Tetragonal AgAuAlGaSe4 from first principles

AgAuAlGaSe4 was built from AgAuGa2Se4 (I-4) by replacing 50% of the Ga by Al in an ordered pattern.

The geometry is from r2SCAN (our DFT code, 500 eV cutoff) under symmetry constraints. Values from the hybrid HSE06 (our DFT code), PBEsol (our DFT code) and the hybrid HISS+SOC (our DFT code) follow a separate relaxation.

Computing times, on virtual CPUs of a shared Intel Xeon server
Method | k-points | One run
r2SCAN (our DFT code) | 6×6×6 | 3.8 min on 1 CPU
PBEsol (our DFT code) | 6×6×6 | 3.1 min on 1 CPU
TASK (GPAW) | 6×6×6 | not given
r2SCAN+rVV10 (our DFT code) | 6×6×6 | 3.1 min on 1 CPU
HSE06 (our DFT code) | 3×3×3 | 3.2 min on 1 CPU
HISS+SOC (our DFT code) | 3×3×3 | 6.9 min on 8 CPUs
One run is the wall time to compute the 8-atom cell from scratch, at fixed geometry with those k-points, plus any analysis of its bands, orbitals and charges, which differs between methods. Semilocal runs correct the energies, forces and stresses of HSE06 (our DFT code) and HISS+SOC (our DFT code) for a coarse k-mesh, and a single run's time leaves them out.

A machine-learned potential finds that this structure, once disturbed, distorts and gains at least 13 meV per atom. HISS is a doubly range-separated hybrid on PBE, with exact exchange only at middle range. The HSE06 k-mesh is coarse, which can put its gap about 0.05 eV off.

Tetragonal, I-4 (No. 82), with a = 5.960 Å, c = 11.051 Å
Al 2b (0, 0, 1/2)
Ga 2c (0, 1/2, 1/4)
Se 8g (0.219, 0.247, 0.3751)
Ag 2a (0, 0, 0)
Au 2d (1/2, 0, 1/4)

Al has 4 Se at 2.40 Å; Ga has 4 Se at 2.43 Å; Ag has 4 Se at 2.64 Å.

Property | r2SCAN | HSE06 | PBEsol | HISS+SOC
Band gap (eV) | 0.68 | 1.23 | 0.13 | 1.66
Formation energy (eV/atom) | −0.556 | −0.590 | −0.425 | n/a
Volume per atom (Å³) | 24.53 | 24.69 | 24.06 | 24.27
Harmonic-mean electron mass (m_e) | 0.092 | 0.112 | n/a | 0.132
Harmonic-mean hole mass (m_e) | 0.27 | 0.33 | n/a | 0.35

In r2SCAN the gap is direct; the valence edge is mainly Se p.

At 0 K, r2SCAN finds a vibration that is very soft or unstable.